Relaxed structures: Sc3GaAl2N6

Shear strain was applied to Sc3GaAl2N6 between [100] and [001]. The strain is the decrease of the right angle between them, in hundredths of a radian. Indices refer to the conventional cell of the ordered crystal (Cm). Only the atoms relaxed in the strained cells.

Sc3GaAl2N6 (Cm), +1.12% shear strain between [100] and [001], relaxed in PBEsol (VASP):
{"group": "Cm", "cell": {"a": 17.8, "b": 3.335, "c": 4.931, "beta": 90.57}, "sites": [["Al", "2a", 0.0618, 0.5, 0.507], ["Al", "2a", 0.215, 0, 0.5071], ["Ga", "2a", 0.1114, 0, 0.0047], ["N", "2a", 0.0645, 0.5, 0.1244], ["N", "2a", 0.1109, 0, 0.6099], ["N", "2a", 0.2135, 0, 0.1248], ["N", "2a", 0.2681, 0.5, 0.5896], ["N", "2a", 0.3879, 0.5, 0.0915], ["N", "2a", 0.4556, 0, 0.5881], ["Sc", "2a", 0.272, 0.5, 0.0254], ["Sc", "2a", 0.388, 0.5, 0.5237], ["Sc", "2a", 0.4518, 0, 0.0239]]}

Sc3GaAl2N6 (Cm), +2.25% shear strain between [100] and [001], relaxed in PBEsol (VASP):
12
Lattice="0.0001 0 -3.3355 0.0496 4.931 0 8.8999 0.0996 1.6678" pbc="T T T"
N 4.793 2.077 -1.667
Al 1.123 2.442 -1.668
Sc 6.929 2.426 -1.668
N 1.192 4.33 -1.668
N 6.949 4.557 -1.668
Sc 4.887 4.863 -1.667
N 1.995 1.946 0
N 8.132 2.121 -0.001
Al 3.85 2.475 0
N 3.845 4.359 0.001
Ga 2.028 4.93 0
Sc 8.087 4.9 0

Sc3GaAl2N6 (Cm), +3.38% shear strain between [100] and [001], relaxed in PBEsol (VASP):
{"group": "Cm", "cell": {"a": 17.803, "b": 3.335, "c": 4.932, "beta": 91.86}, "sites": [["Al", "2a", 0.0618, 0.5, 0.5077], ["Al", "2a", 0.215, 0, 0.5063], ["Ga", "2a", 0.111, 0, 0.0045], ["N", "2a", 0.0646, 0.5, 0.1247], ["N", "2a", 0.1112, 0, 0.6097], ["N", "2a", 0.2137, 0, 0.1244], ["N", "2a", 0.2683, 0.5, 0.5897], ["N", "2a", 0.3879, 0.5, 0.0916], ["N", "2a", 0.4559, 0, 0.5885], ["Sc", "2a", 0.2717, 0.5, 0.0242], ["Sc", "2a", 0.388, 0.5, 0.5235], ["Sc", "2a", 0.4515, 0, 0.0253]]}
